Relaxed structures: TaMoS4

The amount of P in a sheet of TaMoS4 was varied, by putting it in place of one S atom (next to 1 Mo and 2 Ta) in cells of 36, 24 and 12 atoms. In each cell the atoms and the in-plane lattice relaxed.

P substituting for S (next to 1 Mo and 2 Ta) in a sheet of TaMoS4, 4.17% P, relaxed in PBE (Quantum ESPRESSO):
36
Lattice="-5.6814 9.8322 0 -5.6814 -9.8322 0 0 0 16.1402" pbc="T T F"
S -4.696 -4.917 6.53
S -7.588 -3.287 6.499
S -1.908 -3.266 6.517
S -10.372 -1.659 6.502
S -4.704 -1.641 6.54
S -7.602 0 6.522
S -1.921 0 6.48
S -4.704 1.641 6.54
S -10.372 1.659 6.502
S -7.588 3.287 6.499
S -1.908 3.266 6.517
S -4.696 4.917 6.53
Ta -6.593 -8.234 8.061
Ta -6.637 -4.912 8.069
Mo -9.452 -3.278 8.067
Mo -3.79 -3.288 8.075
Ta -6.644 -1.658 8.07
Mo -9.506 0 8.066
Mo -3.748 0 8.106
Ta -6.644 1.658 8.07
Mo -9.452 3.278 8.067
Mo -3.79 3.288 8.075
Ta -6.637 4.912 8.069
Ta -6.593 8.234 8.061
S -4.697 -4.923 9.614
S -7.591 -3.285 9.637
S -1.898 -3.272 9.614
S -10.375 -1.648 9.623
S -4.726 -1.649 9.622
S -7.612 0 9.616
S -10.375 1.648 9.623
S -4.726 1.649 9.622
S -7.591 3.285 9.637
S -1.898 3.272 9.614
S -4.697 4.923 9.614
P -1.94 0 9.656

P substituting for S (next to 1 Mo and 2 Ta) in a sheet of TaMoS4, 6.25% P, relaxed in PBE (Quantum ESPRESSO):
24
Lattice="-5.6783 6.5606 0 -5.6783 -6.5606 0 0 0 16.1402" pbc="T T F"
S -4.683 -4.906 6.502
S -7.588 -3.301 6.51
S -4.699 -1.65 6.534
S -7.6 0 6.517
S -1.917 0 6.49
S -4.699 1.65 6.534
S -7.588 3.301 6.51
S -4.683 4.906 6.502
Ta -6.58 -4.954 8.068
Mo -3.789 -3.296 8.07
Ta -6.643 -1.653 8.064
Mo -9.494 0 8.072
Mo -3.761 0 8.098
Ta -6.643 1.653 8.064
Mo -3.789 3.296 8.07
Ta -6.58 4.954 8.068
S -4.684 -4.916 9.638
S -7.581 -3.284 9.621
S -4.717 -1.655 9.619
S -7.599 0 9.619
P -1.939 0 9.631
S -4.717 1.655 9.619
S -7.581 3.284 9.621
S -4.684 4.916 9.638

P substituting for S (next to 1 Mo and 2 Ta) in a sheet of TaMoS4, 12.5% P, relaxed in PBE (Quantum ESPRESSO):
12
Lattice="-5.6837 3.2824 0 0 -6.5649 0 0 0 16.1402" pbc="T T F"
S -1.92 -3.282 6.522
S -4.69 -1.635 6.522
S -1.915 0 6.467
S -4.69 1.635 6.522
Ta -0.943 -4.965 8.067
Mo -3.829 -3.282 8.074
Ta -0.943 -1.6 8.067
Mo -3.746 0 8.084
S -1.916 -3.282 9.597
S -4.702 -1.637 9.625
S -4.702 1.637 9.625
P -1.927 0 9.67
